Ga4SbBi3 (R3m)

Ga4SbBi3 was modelled from Ga4AsBi3 (R3m) by replacing As by Sb.

Method
We optimised the atoms and lattice with plane-wave r2SCAN in VASP, keeping the symmetry. For comparison we relaxed it with PBEsol (VASP) and the machine-learned potential PET-MAD-S 1.6.

Computing times, on virtual CPUs of a shared Intel Xeon server
Method | k-points | One run
r2SCAN (VASP) | 10×10×10 | 3.5 min on 8 CPUs
PBEsol (VASP) | 10×10×10 | 3.3 min on 4 CPUs
MS0 (VASP) | 10×10×10 | 10 min on 4 CPUs
HSE06 (VASP) | 8×8×8 | 2 h on 16 CPUs
PET-MAD-S 1.6 | n/a | under 1 s on 1 CPU
One run is the wall time to compute the 8-atom cell from scratch, at fixed geometry with those k-points, plus any analysis of its bands, orbitals and charges, which differs between methods. HSE06 (VASP) takes its exact exchange from every second k-point along each axis.

The density of states is a broadened average over interpolated bands, and can be 20% or more from the value at the Fermi level itself.

Structure
The crystal is trigonal (R3m). Its primitive cell in fractional coordinates:
a, b, c = 4.452, 4.452, 14.769 Å; α, β, γ = 90°, 98.67°, 120°
Ga 0.0077 0.0038 0.0115
Ga 0.5097 0.7548 0.2645
Ga 0.0118 0.5059 0.5176
Ga 0.5138 0.2569 0.7706
Sb 0.6359 0.3179 0.9538
Bi 0.6356 0.8178 0.4534
Bi 0.1375 0.5688 0.7063
Bi 0.1338 0.0669 0.2006

Properties
Property | Method and value
Formation energy (eV/atom) | r2SCAN gives −0.069, PBEsol gives 0.015, PET-MAD-S 1.6 gives −0.075
Volume per atom (Å³) | r2SCAN gives 31.20, PBEsol gives 30.89, PET-MAD-S 1.6 gives 31.31
Bulk modulus (GPa) | PET-MAD-S 1.6 gives 44
Density of states at E_F (states/eV per atom) | r2SCAN gives 0.05, PBEsol gives 0.08

It has no band gap in r2SCAN. It has none in HSE06 either.

Stability
At 0 K, PET-MAD-S 1.6 finds no imaginary vibration in a supercell of 32 atoms.